Relaxed structures: ScCuO2

The amount of Ag in ScCuO2 was varied, by putting it in place of one Sc atom in cells of 28 and 16 atoms. In each cell the atoms and the lattice relaxed.

Ag substituting for Sc in ScCuO2 (R-3m), 14.3% Ag, spin-polarized, relaxed in r2SCAN (VASP):
{"group": "R-3", "cell": {"a": 8.55, "c": 17.221}, "sites": [["Ag", "3a", 0, 0, 0], ["Cu", "3b", 0, 0, 0.5], ["Cu", "18f", 0.0517, 0.2496, 0.1681], ["O", "6c", 0, 0, 0.3933], ["O", "18f", 0.0461, 0.237, 0.2737], ["O", "18f", 0.0513, 0.2562, 0.0637], ["Sc", "18f", 0.0481, 0.2388, 0.6664]]}

Ag substituting for Sc in ScCuO2 (R-3m), 14.3% Ag, spin-polarized, relaxed in PBEsol (VASP):
{"group": "R-3", "cell": {"a": 8.499, "c": 17.119}, "sites": [["Ag", "3a", 0, 0, 0], ["Cu", "3b", 0, 0, 0.5], ["Cu", "18f", 0.0519, 0.2491, 0.1682], ["O", "6c", 0, 0, 0.3933], ["O", "18f", 0.0461, 0.2368, 0.2739], ["O", "18f", 0.0509, 0.2553, 0.0637], ["Sc", "18f", 0.0482, 0.239, 0.6661]]}

Ag substituting for Sc in ScCuO2 (R-3m), 25% Ag, relaxed in r2SCAN (VASP):
{"group": "R-3m", "cell": {"a": 6.482, "c": 17.25}, "sites": [["Ag", "3a", 0, 0, 0], ["Cu", "3b", 0, 0, 0.5], ["Cu", "9d", 0, 0.5, 0.5], ["O", "6c", 0, 0, 0.3941], ["O", "18h", 0.0223, 0.5111, 0.3964], ["Sc", "9e", 0, 0.5, 0]]}

Ag substituting for Sc in ScCuO2 (R-3m), 25% Ag, relaxed in PBEsol (VASP):
{"group": "R-3m", "cell": {"a": 6.437, "c": 17.16}, "sites": [["Ag", "3a", 0, 0, 0], ["Cu", "3b", 0, 0, 0.5], ["Cu", "9d", 0, 0.5, 0.5], ["O", "6c", 0, 0, 0.3939], ["O", "18h", 0.0207, 0.5103, 0.3963], ["Sc", "9e", 0, 0.5, 0]]}
